Relaxed structures: TaN

Biaxial strain was applied to TaN in the (0001) plane. Positive strain is tensile. The atoms and the rest of the lattice relaxed, so that the only stress is the imposed one.

TaN (P-6m2), -1.5% biaxial strain in the (0001) plane, relaxed in PBE (VASP):
{"group": "P-6m2", "cell": {"a": 2.908, "c": 2.916}, "sites": [["N", "1a", 0, 0, 0], ["Ta", "1f", "2/3", "1/3", 0.5]]}

TaN (P-6m2), +1.5% biaxial strain in the (0001) plane, relaxed in PBE (VASP):
{"group": "P-6m2", "cell": {"a": 2.996, "c": 2.885}, "sites": [["N", "1a", 0, 0, 0], ["Ta", "1f", "2/3", "1/3", 0.5]]}

TaN (P-6m2), +3% biaxial strain in the (0001) plane, relaxed in PBE (VASP):
{"group": "P-6m2", "cell": {"a": 3.041, "c": 2.872}, "sites": [["N", "1a", 0, 0, 0], ["Ta", "1f", "2/3", "1/3", 0.5]]}

TaN (P-6m2), +3% biaxial strain in the (0001) plane, other dimensions held, relaxed in PBE (VASP):
{"group": "P-6m2", "cell": {"a": 3.041, "c": 2.9}, "sites": [["N", "1a", 0, 0, 0], ["Ta", "1f", "2/3", "1/3", 0.5]]}
